Relaxed structures: Cs2RbTlCl4

A uniaxial stress strained Cs2RbTlCl4 along [001]. Positive strain is tensile. Indices refer to the conventional cell of the ordered crystal (I4/mmm). The atoms and the rest of the lattice relaxed, so that the only stress is the imposed one.

Cs2RbTlCl4 (I4/mmm), relaxed in HSE06 (our DFT code):
{"group": "I4/mmm", "cell": {"a": 6.833, "c": 13.656}, "sites": [["Cl", "4c", 0, 0.5, 0], ["Cl", "4e", 0, 0, 0.2562], ["Cs", "4d", 0, 0.5, 0.25], ["Rb", "2a", 0, 0, 0], ["Tl", "2b", 0, 0, 0.5]]}

Cs2RbTlCl4 (I4/mmm), relaxed in LDA (our DFT code):
{"group": "I4/mmm", "cell": {"a": 6.527, "c": 13.059}, "sites": [["Cl", "4c", 0, 0.5, 0], ["Cl", "4e", 0, 0, 0.2577], ["Cs", "4d", 0, 0.5, 0.25], ["Rb", "2a", 0, 0, 0], ["Tl", "2b", 0, 0, 0.5]]}

Cs2RbTlCl4 (I4/mmm), relaxed in SCAN+rVV10 (VASP):
{"group": "I4/mmm", "cell": {"a": 6.704, "c": 13.405}, "sites": [["Cl", "4c", 0, 0.5, 0], ["Cl", "4e", 0, 0, 0.2566], ["Cs", "4d", 0, 0.5, 0.25], ["Rb", "2a", 0, 0, 0], ["Tl", "2b", 0, 0, 0.5]]}

Cs2RbTlCl4 (I4/mmm), relaxed in r2SCAN0 (VASP):
{"group": "I4/mmm", "cell": {"a": 6.773, "c": 13.541}, "sites": [["Cl", "4c", 0, 0.5, 0], ["Cl", "4e", 0, 0, 0.2561], ["Cs", "4d", 0, 0.5, 0.25], ["Rb", "2a", 0, 0, 0], ["Tl", "2b", 0, 0, 0.5]]}

Cs2RbTlCl4 (I4/mmm), relaxed in PBEsol+D3(BJ) (SIESTA):
{"group": "I4/mmm", "cell": {"a": 6.584, "c": 13.168}, "sites": [["Cl", "4c", 0, 0.5, 0], ["Cl", "4e", 0, 0, 0.2568], ["Cs", "4d", 0, 0.5, 0.25], ["Rb", "2a", 0, 0, 0], ["Tl", "2b", 0, 0, 0.5]]}

Cs2RbTlCl4 (I4/mmm), -2% uniaxial strain along [001], relaxed in HSE06 (our DFT code):
{"group": "I4/mmm", "cell": {"a": 6.854, "c": 13.384}, "sites": [["Cl", "4c", 0, 0.5, 0], ["Cl", "4e", 0, 0, 0.2553], ["Cs", "4d", 0, 0.5, 0.25], ["Rb", "2a", 0, 0, 0], ["Tl", "2b", 0, 0, 0.5]]}

Cs2RbTlCl4 (I4/mmm), -2% uniaxial strain along [001], relaxed in PBEsol (VASP):
{"group": "I4/mmm", "cell": {"a": 6.701, "c": 13.107}, "sites": [["Cl", "4c", 0, 0.5, 0], ["Cl", "4e", 0, 0, 0.2573], ["Cs", "4d", 0, 0.5, 0.25], ["Rb", "2a", 0, 0, 0], ["Tl", "2b", 0, 0, 0.5]]}

Cs2RbTlCl4 (I4/mmm), -2% uniaxial strain along [001], relaxed in r2SCAN (our DFT code):
{"group": "I4/mmm", "cell": {"a": 6.802, "c": 13.294}, "sites": [["Cl", "4c", 0, 0.5, 0], ["Cl", "4e", 0, 0, 0.2558], ["Cs", "4d", 0, 0.5, 0.25], ["Rb", "2a", 0, 0, 0], ["Tl", "2b", 0, 0, 0.5]]}

Cs2RbTlCl4 (I4/mmm), -2% uniaxial strain along [001], relaxed in SCAN+rVV10 (VASP):
{"group": "I4/mmm", "cell": {"a": 6.718, "c": 13.139}, "sites": [["Cl", "4c", 0, 0.5, 0], ["Cl", "4e", 0, 0, 0.2556], ["Cs", "4d", 0, 0.5, 0.25], ["Rb", "2a", 0, 0, 0], ["Tl", "2b", 0, 0, 0.5]]}

Cs2RbTlCl4 (I4/mmm), -2% uniaxial strain along [001], relaxed in r2SCAN+D3(BJ)-ATM (our DFT code):
{"group": "I4/mmm", "cell": {"a": 6.758, "c": 13.213}, "sites": [["Cl", "4c", 0, 0.5, 0], ["Cl", "4e", 0, 0, 0.2554], ["Cs", "4d", 0, 0.5, 0.25], ["Rb", "2a", 0, 0, 0], ["Tl", "2b", 0, 0, 0.5]]}

Cs2RbTlCl4 (I4/mmm), -2% uniaxial strain along [001], relaxed in r2SCAN0 (VASP):
{"group": "I4/mmm", "cell": {"a": 6.791, "c": 13.27}, "sites": [["Cl", "4c", 0, 0.5, 0], ["Cl", "4e", 0, 0, 0.2551], ["Cs", "4d", 0, 0.5, 0.25], ["Rb", "2a", 0, 0, 0], ["Tl", "2b", 0, 0, 0.5]]}

Cs2RbTlCl4 (I4/mmm), -2% uniaxial strain along [001], relaxed in PBEsol+D3(BJ) (SIESTA):
{"group": "I4/mmm", "cell": {"a": 6.597, "c": 12.901}, "sites": [["Cl", "4c", 0, 0.5, 0], ["Cl", "4e", 0, 0, 0.2556], ["Cs", "4d", 0, 0.5, 0.25], ["Rb", "2a", 0, 0, 0], ["Tl", "2b", 0, 0, 0.5]]}

Cs2RbTlCl4 (I4/mmm), -1% uniaxial strain along [001], relaxed in HSE06 (our DFT code):
{"group": "I4/mmm", "cell": {"a": 6.843, "c": 13.521}, "sites": [["Cl", "4c", 0, 0.5, 0], ["Cl", "4e", 0, 0, 0.2557], ["Cs", "4d", 0, 0.5, 0.25], ["Rb", "2a", 0, 0, 0], ["Tl", "2b", 0, 0, 0.5]]}

Cs2RbTlCl4 (I4/mmm), -1% uniaxial strain along [001], relaxed in PBEsol (VASP):
{"group": "I4/mmm", "cell": {"a": 6.692, "c": 13.24}, "sites": [["Cl", "4c", 0, 0.5, 0], ["Cl", "4e", 0, 0, 0.258], ["Cs", "4d", 0, 0.5, 0.25], ["Rb", "2a", 0, 0, 0], ["Tl", "2b", 0, 0, 0.5]]}

Cs2RbTlCl4 (I4/mmm), -1% uniaxial strain along [001], relaxed in r2SCAN (our DFT code):
{"group": "I4/mmm", "cell": {"a": 6.793, "c": 13.43}, "sites": [["Cl", "4c", 0, 0.5, 0], ["Cl", "4e", 0, 0, 0.2563], ["Cs", "4d", 0, 0.5, 0.25], ["Rb", "2a", 0, 0, 0], ["Tl", "2b", 0, 0, 0.5]]}

Cs2RbTlCl4 (I4/mmm), -1% uniaxial strain along [001], relaxed in SCAN+rVV10 (VASP):
{"group": "I4/mmm", "cell": {"a": 6.711, "c": 13.273}, "sites": [["Cl", "4c", 0, 0.5, 0], ["Cl", "4e", 0, 0, 0.2561], ["Cs", "4d", 0, 0.5, 0.25], ["Rb", "2a", 0, 0, 0], ["Tl", "2b", 0, 0, 0.5]]}

Cs2RbTlCl4 (I4/mmm), -1% uniaxial strain along [001], relaxed in r2SCAN+D3(BJ)-ATM (our DFT code):
{"group": "I4/mmm", "cell": {"a": 6.75, "c": 13.348}, "sites": [["Cl", "4c", 0, 0.5, 0], ["Cl", "4e", 0, 0, 0.2559], ["Cs", "4d", 0, 0.5, 0.25], ["Rb", "2a", 0, 0, 0], ["Tl", "2b", 0, 0, 0.5]]}

Cs2RbTlCl4 (I4/mmm), -1% uniaxial strain along [001], relaxed in r2SCAN0 (VASP):
{"group": "I4/mmm", "cell": {"a": 6.782, "c": 13.406}, "sites": [["Cl", "4c", 0, 0.5, 0], ["Cl", "4e", 0, 0, 0.2555], ["Cs", "4d", 0, 0.5, 0.25], ["Rb", "2a", 0, 0, 0], ["Tl", "2b", 0, 0, 0.5]]}

Cs2RbTlCl4 (I4/mmm), -1% uniaxial strain along [001], relaxed in PBEsol+D3(BJ) (SIESTA):
{"group": "I4/mmm", "cell": {"a": 6.591, "c": 13.033}, "sites": [["Cl", "4c", 0, 0.5, 0], ["Cl", "4e", 0, 0, 0.2561], ["Cs", "4d", 0, 0.5, 0.25], ["Rb", "2a", 0, 0, 0], ["Tl", "2b", 0, 0, 0.5]]}

Cs2RbTlCl4 (I4/mmm), +1% uniaxial strain along [001], relaxed in HSE06 (our DFT code):
{"group": "I4/mmm", "cell": {"a": 6.823, "c": 13.794}, "sites": [["Cl", "4c", 0, 0.5, 0], ["Cl", "4e", 0, 0, 0.2568], ["Cs", "4d", 0, 0.5, 0.25], ["Rb", "2a", 0, 0, 0], ["Tl", "2b", 0, 0, 0.5]]}

Cs2RbTlCl4 (I4/mmm), +1% uniaxial strain along [001], relaxed in PBEsol (VASP):
{"group": "I4/mmm", "cell": {"a": 6.674, "c": 13.508}, "sites": [["Cl", "4c", 0, 0.5, 0], ["Cl", "4e", 0, 0, 0.2601], ["Cs", "4d", 0, 0.5, 0.25], ["Rb", "2a", 0, 0, 0], ["Tl", "2b", 0, 0, 0.5]]}

Cs2RbTlCl4 (I4/mmm), +1% uniaxial strain along [001], relaxed in r2SCAN (our DFT code):
{"group": "I4/mmm", "cell": {"a": 6.776, "c": 13.701}, "sites": [["Cl", "4c", 0, 0.5, 0], ["Cl", "4e", 0, 0, 0.2577], ["Cs", "4d", 0, 0.5, 0.25], ["Rb", "2a", 0, 0, 0], ["Tl", "2b", 0, 0, 0.5]]}

Cs2RbTlCl4 (I4/mmm), +1% uniaxial strain along [001], relaxed in SCAN+rVV10 (VASP):
{"group": "I4/mmm", "cell": {"a": 6.697, "c": 13.541}, "sites": [["Cl", "4c", 0, 0.5, 0], ["Cl", "4e", 0, 0, 0.2575], ["Cs", "4d", 0, 0.5, 0.25], ["Rb", "2a", 0, 0, 0], ["Tl", "2b", 0, 0, 0.5]]}

Cs2RbTlCl4 (I4/mmm), +1% uniaxial strain along [001], relaxed in r2SCAN+D3(BJ)-ATM (our DFT code):
{"group": "I4/mmm", "cell": {"a": 6.735, "c": 13.618}, "sites": [["Cl", "4c", 0, 0.5, 0], ["Cl", "4e", 0, 0, 0.2572], ["Cs", "4d", 0, 0.5, 0.25], ["Rb", "2a", 0, 0, 0], ["Tl", "2b", 0, 0, 0.5]]}

Cs2RbTlCl4 (I4/mmm), +1% uniaxial strain along [001], relaxed in r2SCAN0 (VASP):
{"group": "I4/mmm", "cell": {"a": 6.764, "c": 13.677}, "sites": [["Cl", "4c", 0, 0.5, 0], ["Cl", "4e", 0, 0, 0.2567], ["Cs", "4d", 0, 0.5, 0.25], ["Rb", "2a", 0, 0, 0], ["Tl", "2b", 0, 0, 0.5]]}

Cs2RbTlCl4 (I4/mmm), +1% uniaxial strain along [001], relaxed in PBEsol+D3(BJ) (SIESTA):
{"group": "I4/mmm", "cell": {"a": 6.578, "c": 13.296}, "sites": [["Cl", "4c", 0, 0.5, 0], ["Cl", "4e", 0, 0, 0.2576], ["Cs", "4d", 0, 0.5, 0.25], ["Rb", "2a", 0, 0, 0], ["Tl", "2b", 0, 0, 0.5]]}

Cs2RbTlCl4 (I4/mmm), +2% uniaxial strain along [001], relaxed in HSE06 (our DFT code):
{"group": "I4/mmm", "cell": {"a": 6.813, "c": 13.931}, "sites": [["Cl", "4c", 0, 0.5, 0], ["Cl", "4e", 0, 0, 0.2576], ["Cs", "4d", 0, 0.5, 0.25], ["Rb", "2a", 0, 0, 0], ["Tl", "2b", 0, 0, 0.5]]}

Cs2RbTlCl4 (I4/mmm), +2% uniaxial strain along [001], relaxed in PBEsol (VASP):
{"group": "I4/mmm", "cell": {"a": 6.665, "c": 13.642}, "sites": [["Cl", "4c", 0, 0.5, 0], ["Cl", "4e", 0, 0, 0.2615], ["Cs", "4d", 0, 0.5, 0.25], ["Rb", "2a", 0, 0, 0], ["Tl", "2b", 0, 0, 0.5]]}

Cs2RbTlCl4 (I4/mmm), +2% uniaxial strain along [001], relaxed in r2SCAN (our DFT code):
{"group": "I4/mmm", "cell": {"a": 6.768, "c": 13.837}, "sites": [["Cl", "4c", 0, 0.5, 0], ["Cl", "4e", 0, 0, 0.2587], ["Cs", "4d", 0, 0.5, 0.25], ["Rb", "2a", 0, 0, 0], ["Tl", "2b", 0, 0, 0.5]]}

Cs2RbTlCl4 (I4/mmm), +2% uniaxial strain along [001], relaxed in LDA (our DFT code):
{"group": "I4/mmm", "cell": {"a": 6.512, "c": 13.321}, "sites": [["Cl", "4c", 0, 0.5, 0], ["Cl", "4e", 0, 0, 0.26], ["Cs", "4d", 0, 0.5, 0.25], ["Rb", "2a", 0, 0, 0], ["Tl", "2b", 0, 0, 0.5]]}

Cs2RbTlCl4 (I4/mmm), +2% uniaxial strain along [001], relaxed in SCAN+rVV10 (VASP):
{"group": "I4/mmm", "cell": {"a": 6.69, "c": 13.675}, "sites": [["Cl", "4c", 0, 0.5, 0], ["Cl", "4e", 0, 0, 0.2573], ["Cs", "4d", 0, 0.5, 0.25], ["Rb", "2a", 0, 0, 0], ["Tl", "2b", 0, 0, 0.5]]}

Cs2RbTlCl4 (I4/mmm), +2% uniaxial strain along [001], relaxed in r2SCAN+D3(BJ)-ATM (our DFT code):
{"group": "I4/mmm", "cell": {"a": 6.728, "c": 13.753}, "sites": [["Cl", "4c", 0, 0.5, 0], ["Cl", "4e", 0, 0, 0.2581], ["Cs", "4d", 0, 0.5, 0.25], ["Rb", "2a", 0, 0, 0], ["Tl", "2b", 0, 0, 0.5]]}

Cs2RbTlCl4 (I4/mmm), +2% uniaxial strain along [001], relaxed in r2SCAN0 (VASP):
{"group": "I4/mmm", "cell": {"a": 6.756, "c": 13.812}, "sites": [["Cl", "4c", 0, 0.5, 0], ["Cl", "4e", 0, 0, 0.2576], ["Cs", "4d", 0, 0.5, 0.25], ["Rb", "2a", 0, 0, 0], ["Tl", "2b", 0, 0, 0.5]]}

Cs2RbTlCl4 (I4/mmm), +2% uniaxial strain along [001], relaxed in PBEsol+D3(BJ) (SIESTA):
{"group": "I4/mmm", "cell": {"a": 6.573, "c": 13.428}, "sites": [["Cl", "4c", 0, 0.5, 0], ["Cl", "4e", 0, 0, 0.2585], ["Cs", "4d", 0, 0.5, 0.25], ["Rb", "2a", 0, 0, 0], ["Tl", "2b", 0, 0, 0.5]]}

Cs2RbTlCl4 (I4/mmm), +2% uniaxial strain along [001], other dimensions held, relaxed in HSE06 (our DFT code):
{"group": "I4/mmm", "cell": {"a": 6.833, "c": 13.931}, "sites": [["Cl", "4c", 0, 0.5, 0], ["Cl", "4e", 0, 0, 0.2575], ["Cs", "4d", 0, 0.5, 0.25], ["Rb", "2a", 0, 0, 0], ["Tl", "2b", 0, 0, 0.5]]}

Cs2RbTlCl4 (I4/mmm), +2% uniaxial strain along [001], other dimensions held, relaxed in PBEsol (VASP):
{"group": "I4/mmm", "cell": {"a": 6.683, "c": 13.642}, "sites": [["Cl", "4c", 0, 0.5, 0], ["Cl", "4e", 0, 0, 0.2614], ["Cs", "4d", 0, 0.5, 0.25], ["Rb", "2a", 0, 0, 0], ["Tl", "2b", 0, 0, 0.5]]}

Cs2RbTlCl4 (I4/mmm), +2% uniaxial strain along [001], other dimensions held, relaxed in r2SCAN (our DFT code):
{"group": "I4/mmm", "cell": {"a": 6.785, "c": 13.837}, "sites": [["Cl", "4c", 0, 0.5, 0], ["Cl", "4e", 0, 0, 0.2587], ["Cs", "4d", 0, 0.5, 0.25], ["Rb", "2a", 0, 0, 0], ["Tl", "2b", 0, 0, 0.5]]}

Cs2RbTlCl4 (I4/mmm), +2% uniaxial strain along [001], other dimensions held, relaxed in SCAN+rVV10 (VASP):
{"group": "I4/mmm", "cell": {"a": 6.703, "c": 13.675}, "sites": [["Cl", "4c", 0, 0.5, 0], ["Cl", "4e", 0, 0, 0.257], ["Cs", "4d", 0, 0.5, 0.25], ["Rb", "2a", 0, 0, 0], ["Tl", "2b", 0, 0, 0.5]]}

Cs2RbTlCl4 (I4/mmm), +2% uniaxial strain along [001], other dimensions held, relaxed in r2SCAN+D3(BJ)-ATM (our DFT code):
{"group": "I4/mmm", "cell": {"a": 6.743, "c": 13.753}, "sites": [["Cl", "4c", 0, 0.5, 0], ["Cl", "4e", 0, 0, 0.2581], ["Cs", "4d", 0, 0.5, 0.25], ["Rb", "2a", 0, 0, 0], ["Tl", "2b", 0, 0, 0.5]]}

Cs2RbTlCl4 (I4/mmm), +2% uniaxial strain along [001], other dimensions held, relaxed in r2SCAN0 (VASP):
{"group": "I4/mmm", "cell": {"a": 6.773, "c": 13.812}, "sites": [["Cl", "4c", 0, 0.5, 0], ["Cl", "4e", 0, 0, 0.2575], ["Cs", "4d", 0, 0.5, 0.25], ["Rb", "2a", 0, 0, 0], ["Tl", "2b", 0, 0, 0.5]]}

Cs2RbTlCl4 (I4/mmm), +2% uniaxial strain along [001], other dimensions held, relaxed in PBEsol+D3(BJ) (SIESTA):
{"group": "I4/mmm", "cell": {"a": 6.584, "c": 13.428}, "sites": [["Cl", "4c", 0, 0.5, 0], ["Cl", "4e", 0, 0, 0.2584], ["Cs", "4d", 0, 0.5, 0.25], ["Rb", "2a", 0, 0, 0], ["Tl", "2b", 0, 0, 0.5]]}
